Relaxed structures: TaNbN2

Biaxial strain was applied to TaNbN2 in the (0001) plane. Positive strain is tensile. The atoms and the rest of the lattice relaxed, so that the only stress is the imposed one.

TaNbN2 (P-6), -0.5% biaxial strain in the (0001) plane, relaxed in PBEsol (VASP):
{"group": "P-6", "cell": {"a": 5.163, "c": 5.801}, "sites": [["N", "3j", 0.0602, 0.3356, 0], ["N", "3k", 0.0618, 0.3356, 0.5], ["Nb", "1f", "2/3", "1/3", 0.5], ["Nb", "2g", 0, 0, 0.2509], ["Ta", "1e", "2/3", "1/3", 0], ["Ta", "2h", "1/3", "2/3", 0.2508]]}

TaNbN2 (P-6), -1% biaxial strain in the (0001) plane, relaxed in PBEsol (VASP):
{"group": "P-6", "cell": {"a": 5.137, "c": 5.817}, "sites": [["N", "3j", 0.0609, 0.3354, 0], ["N", "3k", 0.0624, 0.3355, 0.5], ["Nb", "1f", "2/3", "1/3", 0.5], ["Nb", "2g", 0, 0, 0.2509], ["Ta", "1e", "2/3", "1/3", 0], ["Ta", "2h", "1/3", "2/3", 0.2508]]}

TaNbN2 (P-6), -1.5% biaxial strain in the (0001) plane, relaxed in PBEsol (VASP):
{"group": "P-6", "cell": {"a": 5.111, "c": 5.834}, "sites": [["N", "3j", 0.0617, 0.3353, 0], ["N", "3k", 0.0631, 0.3353, 0.5], ["Nb", "1f", "2/3", "1/3", 0.5], ["Nb", "2g", 0, 0, 0.2509], ["Ta", "1e", "2/3", "1/3", 0], ["Ta", "2h", "1/3", "2/3", 0.2508]]}

TaNbN2 (P-6), -1.5% biaxial strain in the (0001) plane, other dimensions held, relaxed in PBEsol (VASP):
{"group": "P-6", "cell": {"a": 5.111, "c": 5.786}, "sites": [["N", "3j", 0.0615, 0.3352, 0], ["N", "3k", 0.0629, 0.3352, 0.5], ["Nb", "1f", "2/3", "1/3", 0.5], ["Nb", "2g", 0, 0, 0.2508], ["Ta", "1e", "2/3", "1/3", 0], ["Ta", "2h", "1/3", "2/3", 0.2507]]}
